Relaxed structures: PtAg2Cu3

In PtAg2Cu3, one Pt atom in 9 was replaced by Pd or Au. All runs used one cell of 54 atoms, in which the atoms and the lattice relaxed.

PtAg2Cu3 (Cm), relaxed in r2SCAN:
{"group": "Cm", "cell": {"a": 4.726, "b": 2.728, "c": 13.303, "beta": 96.82}, "sites": [["Ag", "2a", 0.1127, 0, 0.3381], ["Ag", "2a", 0.3909, 0.5, 0.6733], ["Cu", "2a", 0.0016, 0.5, 0.5046], ["Cu", "2a", 0.1146, 0.5, 0.8434], ["Cu", "2a", 0.4965, 0.5, 0.9896], ["Pt", "2a", 0.3837, 0, 0.151]]}

PtAg2Cu3 (Cm), relaxed in PBEsol:
{"group": "Cm", "cell": {"a": 4.694, "b": 2.71, "c": 13.197, "beta": 96.86}, "sites": [["Ag", "2a", 0.1127, 0, 0.3382], ["Ag", "2a", 0.391, 0.5, 0.6728], ["Cu", "2a", 0.0017, 0.5, 0.5046], ["Cu", "2a", 0.114, 0.5, 0.8425], ["Cu", "2a", 0.4965, 0.5, 0.9898], ["Pt", "2a", 0.3841, 0, 0.1521]]}

Pd substituting for Pt in PtAg2Cu3 (Cm), 1 in 9, relaxed in r2SCAN:
54
Lattice="8.1905 0.002 0.0011 4.0936 -7.0903 0 -1.367 -0.7892 -13.1901" pbc="T T T"
Pd 2.727 -6.304 -11.178
Pt 5.459 -6.303 -11.199
Pt 8.185 -6.302 -11.198
Pt 1.36 -3.939 -11.199
Pt 4.094 -3.938 -11.199
Pt 6.822 -3.939 -11.198
Pt -0.002 -1.579 -11.199
Pt 2.728 -1.576 -11.203
Pt 5.458 -1.578 -11.198
Ag 4.094 -5.515 -8.74
Ag 6.823 -5.514 -8.729
Ag 9.553 -5.513 -8.739
Ag 2.729 -3.153 -8.737
Ag 5.459 -3.151 -8.729
Ag 8.189 -3.15 -8.73
Ag 1.363 -0.787 -8.737
Ag 4.096 -0.787 -8.737
Ag 6.824 -0.787 -8.739
Cu 5.457 -6.303 -6.536
Cu 8.19 -6.304 -6.535
Cu 10.918 -6.301 -6.539
Cu 4.092 -3.94 -6.536
Cu 6.824 -3.938 -6.533
Cu 9.555 -3.938 -6.535
Cu 2.729 -1.575 -6.538
Cu 5.458 -1.573 -6.535
Cu 8.189 -1.573 -6.535
Ag 4.094 -7.09 -4.311
Ag 6.824 -7.089 -4.308
Ag 9.555 -7.088 -4.308
Ag 2.73 -4.727 -4.311
Ag 5.46 -4.726 -4.309
Ag 8.19 -4.725 -4.308
Ag 1.366 -2.363 -4.31
Ag 4.095 -2.363 -4.308
Ag 6.825 -2.361 -4.308
Cu 5.453 -6.3 -2.061
Cu 8.188 -6.304 -2.061
Cu 10.923 -6.299 -2.061
Cu 4.093 -3.944 -2.061
Cu 6.823 -3.939 -2.064
Cu 9.555 -3.938 -2.063
Cu 2.73 -1.575 -2.062
Cu 5.457 -1.574 -2.061
Cu 8.189 -1.573 -2.063
Cu 4.093 -7.088 -0.128
Cu 6.814 -7.085 -0.133
Cu 9.563 -7.084 -0.133
Cu 2.731 -4.728 -0.128
Cu 5.457 -4.727 -0.128
Cu 8.189 -4.725 -0.137
Cu 1.364 -2.364 -0.137
Cu 4.094 -2.374 -0.133
Cu 6.825 -2.363 -0.137

Pd substituting for Pt in PtAg2Cu3 (Cm), 1 in 9, relaxed in PBEsol:
54
Lattice="8.1327 0.0008 0.0028 4.0656 -7.0419 0 -1.36 -0.7852 -13.0897" pbc="T T T"
Pd 2.706 -6.262 -11.081
Pt 5.418 -6.261 -11.099
Pt 8.127 -6.261 -11.097
Pt 1.35 -3.914 -11.099
Pt 4.063 -3.914 -11.099
Pt 6.773 -3.914 -11.097
Pt -0.004 -1.569 -11.099
Pt 2.707 -1.567 -11.102
Pt 5.418 -1.568 -11.097
Ag 4.063 -5.478 -8.671
Ag 6.774 -5.478 -8.662
Ag 9.484 -5.478 -8.669
Ag 2.708 -3.133 -8.668
Ag 5.418 -3.131 -8.662
Ag 8.13 -3.131 -8.662
Ag 1.351 -0.783 -8.668
Ag 4.065 -0.783 -8.667
Ag 6.774 -0.784 -8.669
Cu 5.417 -6.261 -6.486
Cu 8.131 -6.262 -6.485
Cu 10.84 -6.26 -6.487
Cu 4.062 -3.914 -6.486
Cu 6.775 -3.913 -6.483
Cu 9.485 -3.913 -6.484
Cu 2.708 -1.566 -6.488
Cu 5.419 -1.564 -6.485
Cu 8.13 -1.565 -6.484
Ag 4.064 -7.043 -4.283
Ag 6.775 -7.043 -4.281
Ag 9.486 -7.042 -4.28
Ag 2.709 -4.696 -4.283
Ag 5.42 -4.695 -4.281
Ag 8.131 -4.695 -4.28
Ag 1.354 -2.348 -4.283
Ag 4.064 -2.348 -4.281
Ag 6.775 -2.347 -4.28
Cu 5.417 -6.257 -2.057
Cu 8.132 -6.261 -2.057
Cu 10.846 -6.257 -2.056
Cu 4.066 -3.916 -2.057
Cu 6.776 -3.912 -2.059
Cu 9.488 -3.912 -2.058
Cu 2.711 -1.564 -2.059
Cu 5.42 -1.564 -2.057
Cu 8.132 -1.563 -2.058
Cu 4.066 -7.04 -0.124
Cu 6.77 -7.037 -0.129
Cu 9.495 -7.037 -0.128
Cu 2.712 -4.695 -0.124
Cu 5.42 -4.695 -0.123
Cu 8.132 -4.694 -0.131
Cu 4.066 -2.355 -0.129
Cu 1.355 -2.347 -0.133
Cu 6.777 -2.347 -0.131

Au substituting for Pt in PtAg2Cu3 (Cm), 1 in 9, relaxed in r2SCAN:
54
Lattice="8.203 0.0007 -0.0009 4.1009 -7.1029 0 -1.3657 -0.7885 -13.2067" pbc="T T T"
Au 2.736 -6.312 -11.203
Pt 5.491 -6.312 -11.214
Pt 8.185 -6.312 -11.214
Pt 1.359 -3.927 -11.214
Pt 4.114 -3.927 -11.214
Pt 6.838 -3.944 -11.214
Pt 0.012 -1.595 -11.214
Pt 2.737 -1.577 -11.218
Pt 5.46 -1.594 -11.214
Ag 4.107 -5.521 -8.724
Ag 6.836 -5.524 -8.737
Ag 9.565 -5.521 -8.725
Ag 2.734 -3.158 -8.747
Ag 5.469 -3.156 -8.737
Ag 8.203 -3.156 -8.741
Ag 1.367 -0.788 -8.747
Ag 4.103 -0.788 -8.749
Ag 6.836 -0.795 -8.725
Cu 5.473 -6.321 -6.539
Cu 8.198 -6.324 -6.54
Cu 10.936 -6.314 -6.536
Cu 4.098 -3.938 -6.539
Cu 6.835 -3.946 -6.544
Cu 9.574 -3.938 -6.543
Cu 2.738 -1.576 -6.544
Cu 5.457 -1.576 -6.54
Cu 8.211 -1.577 -6.543
Ag 4.102 -7.102 -4.313
Ag 6.836 -7.102 -4.308
Ag 9.571 -7.102 -4.309
Ag 2.735 -4.735 -4.313
Ag 5.469 -4.735 -4.318
Ag 8.204 -4.736 -4.326
Ag 1.369 -2.366 -4.32
Ag 4.102 -2.367 -4.308
Ag 6.836 -2.366 -4.326
Cu 5.461 -6.309 -2.061
Cu 8.202 -6.313 -2.066
Cu 10.943 -6.309 -2.062
Cu 4.102 -3.954 -2.061
Cu 6.844 -3.941 -2.085
Cu 9.56 -3.94 -2.082
Cu 2.734 -1.578 -2.066
Cu 5.469 -1.578 -2.066
Cu 8.202 -1.588 -2.082
Cu 6.83 -7.099 -0.136
Cu 9.575 -7.099 -0.137
Cu 5.503 -4.715 -0.146
Cu 8.202 -4.729 -0.146
Cu 10.904 -4.715 -0.147
Cu 1.362 -2.37 -0.145
Cu 4.102 -2.374 -0.136
Cu 6.841 -2.371 -0.146
Cu 8.203 -0.038 -0.147

Au substituting for Pt in PtAg2Cu3 (Cm), 1 in 9, relaxed in PBEsol:
54
Lattice="8.1469 0.0005 0.0019 4.073 -7.0546 0 -1.3609 -0.7857 -13.1001" pbc="T T T"
Au 2.713 -6.272 -11.098
Pt 5.448 -6.272 -11.108
Pt 8.125 -6.272 -11.107
Pt 1.346 -3.904 -11.109
Pt 4.081 -3.904 -11.108
Pt 6.786 -3.92 -11.107
Pt 0.007 -1.586 -11.109
Pt 2.713 -1.569 -11.111
Pt 5.419 -1.585 -11.107
Ag 4.076 -5.485 -8.655
Ag 6.787 -5.488 -8.665
Ag 9.497 -5.485 -8.655
Ag 2.713 -3.138 -8.674
Ag 5.429 -3.137 -8.665
Ag 8.144 -3.137 -8.667
Ag 1.355 -0.785 -8.674
Ag 4.072 -0.784 -8.675
Ag 6.787 -0.791 -8.655
Cu 5.432 -6.278 -6.487
Cu 8.141 -6.281 -6.486
Cu 10.859 -6.272 -6.483
Cu 4.068 -3.914 -6.487
Cu 6.786 -3.92 -6.49
Cu 9.506 -3.915 -6.488
Cu 2.716 -1.567 -6.491
Cu 5.42 -1.567 -6.486
Cu 8.151 -1.568 -6.488
Ag 4.072 -7.055 -4.284
Ag 6.787 -7.055 -4.279
Ag 9.503 -7.055 -4.279
Ag 2.714 -4.704 -4.284
Ag 5.429 -4.704 -4.287
Ag 8.146 -4.705 -4.293
Ag 1.357 -2.352 -4.29
Ag 4.072 -2.353 -4.279
Ag 6.787 -2.351 -4.293
Cu 5.426 -6.267 -2.057
Cu 8.146 -6.27 -2.06
Cu 10.867 -6.267 -2.056
Cu 4.074 -3.925 -2.057
Cu 6.796 -3.915 -2.076
Cu 9.497 -3.915 -2.073
Cu 2.715 -1.568 -2.061
Cu 5.431 -1.568 -2.06
Cu 8.147 -1.576 -2.073
Cu 6.784 -7.052 -0.131
Cu 9.509 -7.051 -0.13
Cu 2.688 -4.687 -0.14
Cu 5.46 -4.686 -0.139
Cu 8.146 -4.698 -0.139
Cu 1.354 -2.354 -0.14
Cu 4.074 -2.356 -0.131
Cu 6.793 -2.354 -0.139
Cu 0 -0.032 -0.14
